Relaxed structures: LiAg3Cl4

Biaxial strain was applied to LiAg3Cl4 in the (001) plane. Positive strain is tensile. Indices refer to the conventional cell of the ordered crystal (C2/m). On the cubic axes of the simpler crystal in which Li and Ag aren't told apart, (001) is of the type {311}. The atoms and the rest of the lattice relaxed, so that the only stress is the imposed one.

LiAg3Cl4 (C2/m), -1.5% biaxial strain in the (001) plane, relaxed in PBE (GPAW):
{"group": "C2/m", "cell": {"a": 12.765, "b": 3.814, "c": 6.941, "beta": 100.26}, "sites": [["Ag", "2d", 0, 0.5, 0.5], ["Ag", "4i", 0.2427, 0, 0.7508], ["Cl", "4i", 0.1153, 0.5, 0.8867], ["Cl", "4i", 0.1243, 0, 0.3617], ["Li", "2a", 0, 0, 0]]}

LiAg3Cl4 (C2/m), +1.5% biaxial strain in the (001) plane, relaxed in PBE (GPAW):
{"group": "C2/m", "cell": {"a": 13.154, "b": 3.93, "c": 6.677, "beta": 100.31}, "sites": [["Ag", "2d", 0, 0.5, 0.5], ["Ag", "4i", 0.2453, 0, 0.7508], ["Cl", "4i", 0.1156, 0.5, 0.8797], ["Cl", "4i", 0.1244, 0, 0.3589], ["Li", "2a", 0, 0, 0]]}

LiAg3Cl4 (C2/m), +3% biaxial strain in the (001) plane, relaxed in PBE (GPAW):
{"group": "C2/m", "cell": {"a": 13.348, "b": 3.988, "c": 6.579, "beta": 101.2}, "sites": [["Ag", "2d", 0, 0.5, 0.5], ["Ag", "4i", 0.2464, 0, 0.75], ["Cl", "4i", 0.1162, 0.5, 0.8824], ["Cl", "4i", 0.1239, 0, 0.363], ["Li", "2a", 0, 0, 0]]}

LiAg3Cl4 (C2/m), +3% biaxial strain in the (001) plane, other dimensions held, relaxed in PBE (GPAW):
{"group": "C2/m", "cell": {"a": 13.348, "b": 3.988, "c": 6.804, "beta": 100.37}, "sites": [["Ag", "2d", 0, 0.5, 0.5], ["Ag", "4i", 0.2477, 0, 0.751], ["Cl", "4i", 0.1166, 0.5, 0.874], ["Cl", "4i", 0.125, 0, 0.358], ["Li", "2a", 0, 0, 0]]}
